Relaxed structures: FeSbSe

Films of FeSbSe were cut with (001), (010) or (100) faces. Each has the bulk's composition, and bare surfaces. The in-plane lattice was held at the bulk's, and all atoms relaxed.

The (001) surface of FeSbSe (P21/c), 11.3 Å film, spin-polarized, relaxed in r2SCAN (doubtful):
24
Lattice="6.205 0 0 0 6.0998 0 0 0 22.8716" pbc="T T F"
Sb 1.584 2.287 6.137
Se 4.516 0.848 6.233
Fe 0.482 0.088 6.857
Fe 3.836 2.953 7.294
Se 6.055 3.91 7.43
Sb 2.86 5.367 7.579
Sb 0.514 0.885 9.345
Se 3.506 2.203 9.566
Fe 5.659 3.109 9.772
Fe 2.765 0.041 10.123
Se 4.929 5.299 10.476
Sb 1.746 3.914 10.644
Sb 5.621 2.186 12.227
Se 2.438 0.801 12.395
Fe 4.602 6.059 12.749
Fe 1.708 2.991 13.1
Se 3.861 3.897 13.305
Sb 0.648 5.215 13.527
Sb 4.507 0.733 15.293
Se 1.312 2.19 15.441
Fe 3.531 3.147 15.578
Fe 0.68 6.012 16.014
Se 2.851 5.252 16.639
Sb 5.783 3.813 16.734

The (001) surface of FeSbSe (P21/c), 11.3 Å film, spin-polarized, relaxed in PBEsol (doubtful):
24
Lattice="6.1604 0 0 0 6.0316 0 0 0 22.8716" pbc="T T F"
Sb 1.952 2.108 6.62
Se 4.866 0.836 6.787
Fe 0.782 6.014 7.055
Se 0.021 3.846 7.536
Fe 4.095 2.877 7.562
Sb 3.065 5.162 7.832
Sb 0.653 0.879 9.38
Se 3.592 2.15 9.616
Fe 5.687 3.086 9.746
Fe 2.876 0.046 10.304
Se 4.984 5.189 10.458
Sb 1.769 3.85 10.719
Sb 5.545 2.182 12.153
Se 2.33 0.842 12.414
Fe 4.438 5.986 12.567
Fe 1.627 2.946 13.125
Se 3.722 3.882 13.256
Sb 0.5 5.153 13.491
Sb 4.249 0.87 15.04
Se 1.132 2.186 15.336
Fe 3.219 3.155 15.31
Fe 0.372 0.017 15.816
Se 2.448 5.196 16.085
Sb 5.362 3.923 16.252

The (100) surface of FeSbSe (P21/c), 11.3 Å film, relaxed in r2SCAN:
24
Lattice="6.0998 0 0 0 6.2099 0 0 0 22.6533" pbc="T T F"
Sb 5.241 0.696 6.507
Sb 3.909 3.801 6.507
Fe 6.091 2.854 7.361
Fe 3.059 5.959 7.361
Se 2.209 1.935 7.547
Se 0.841 5.04 7.547
Se 5.24 2.233 9.334
Se 3.91 5.338 9.334
Fe 3.093 1.302 9.661
Fe 6.056 4.406 9.661
Sb 0.839 0.451 10.512
Sb 2.211 3.556 10.512
Sb 3.889 1.318 12.141
Sb 5.261 4.423 12.141
Fe 0.043 0.467 12.993
Fe 3.006 3.572 12.993
Se 0.86 2.64 13.319
Se 2.19 5.745 13.319
Se 3.891 2.939 15.106
Se 5.259 6.044 15.106
Fe 0.009 2.019 15.292
Fe 3.041 5.124 15.292
Sb 2.191 1.072 16.146
Sb 0.859 4.177 16.146

The (100) surface of FeSbSe (P21/c), 11.3 Å film, relaxed in PBEsol:
24
Lattice="6.0316 0 0 0 6.17 0 0 0 22.6533" pbc="T T F"
Sb 5.158 0.736 6.586
Sb 3.89 3.821 6.586
Fe 0.003 2.882 7.408
Fe 3.013 5.967 7.408
Se 2.156 1.947 7.585
Se 0.859 5.032 7.585
Se 5.162 2.251 9.36
Se 3.885 5.336 9.36
Fe 3.06 1.31 9.674
Fe 5.987 4.396 9.674
Sb 0.842 0.461 10.523
Sb 2.173 3.546 10.523
Sb 3.858 1.296 12.13
Sb 5.189 4.381 12.13
Fe 0.044 0.447 12.979
Fe 2.971 3.532 12.979
Se 0.869 2.591 13.294
Se 2.146 5.676 13.294
Se 3.875 2.895 15.069
Se 5.172 5.98 15.069
Fe 6.029 1.96 15.245
Fe 3.018 5.045 15.245
Sb 2.142 1.021 16.067
Sb 0.874 4.106 16.067
